Relaxed structures: Ag4Cl3Br

In Ag4Cl3Br, every Ag atom was replaced by Li, Cu or In. Each began in the structure of Ag4Cl3Br, and the atoms and the lattice relaxed within its symmetry.

In4Cl3Br (P4/mmm), held on the lattice of Ag4Cl3Br, relaxed in PBEsol (VASP):
{"group": "P4/mmm", "cell": {"a": 3.375, "c": 13.461}, "sites": [["Br", "1c", 0.5, 0.5, 0], ["Cl", "1d", 0.5, 0.5, 0.5], ["Cl", "2h", 0.5, 0.5, 0.256], ["In", "2g", 0, 0, 0.1338], ["In", "2g", 0, 0, 0.3779]]}
